Computed properties of BaSr4Ca8 (C2/m)

The starting structure is a calculated one from the Alexandria database (agm006052382).

The DFT code relaxed the cell in PBEsol, with the DFT code's soft PAW datasets, plane waves to 420 eV, Gaussian smearing of 0.1 eV. That geometry also served for the hybrid HSE06. A copy was also relaxed with the machine-learned potential MACE-MPA-0 and r2SCAN.

Computing times, on virtual CPUs of a shared AMD EPYC server
Method | k-points | One run
PBEsol | 7×7×2 | 1.8 min on 1 CPU
r2SCAN | 7×7×2 | 69 s on 2 CPUs
HSE06 | 7×7×2 | 2.2 min on 12 CPUs
HSEsol | 7×7×2 | 61 s on 12 CPUs
MACE-MPA-0 | n/a | under 1 s on 1 CPU
One run is the wall time to compute the 13-atom cell from scratch, at fixed geometry with those k-points, plus any analysis of its bands, orbitals and charges, which differs between methods.

HSE06 tends to make a metal's bands too wide and its moments too large, so a GGA is often nearer to measurement. The density of states is a broadened average over interpolated bands, and can be 20% or more from the value at the Fermi level itself.

The crystal is monoclinic (C2/m). Its primitive cell in fractional coordinates:
a, b, c = 6.931, 6.931, 16.458 Å; α, β, γ = 94.08°, 94.08°, 48.29°
Ca 0.0726 0.0726 0.7637
Ca 0.9274 0.9274 0.2363
Ca 0.233 0.233 0.3077
Ca 0.767 0.767 0.6923
Ca 0.31 0.31 0.082
Ca 0.69 0.69 0.918
Ca 0.463 0.463 0.6159
Ca 0.537 0.537 0.3841
Sr 0.154 0.154 0.5395
Sr 0.846 0.846 0.4605
Sr 0.3779 0.3779 0.8409
Sr 0.6221 0.6221 0.1591
Ba 0 0 0

At 0 K, PBEsol finds no imaginary vibration at the zone centre.

Property | PBEsol | HSE06 | MACE-MPA-0 | r2SCAN
Formation energy (eV/atom) | 0.019 | n/a | 0.019 | 0.021
Volume per atom (Å³) | 45.26 | n/a | 47.54 | 48.74
Bulk modulus (GPa) | 15 | n/a | 14 | 14
Density of states within 0.4 eV of E_F (states/eV per atom) | 1.33 | 0.93 | n/a | 1.17
Shear modulus (GPa) | 7 | n/a | 6 | 7
Debye temperature from elasticity (K) | 162 | n/a | 152 | 163
Highest phonon at Γ (cm⁻¹) | 142 | n/a | 135 | 140

It has no band gap in PBEsol. It has none in HSE06 or HSEsol either.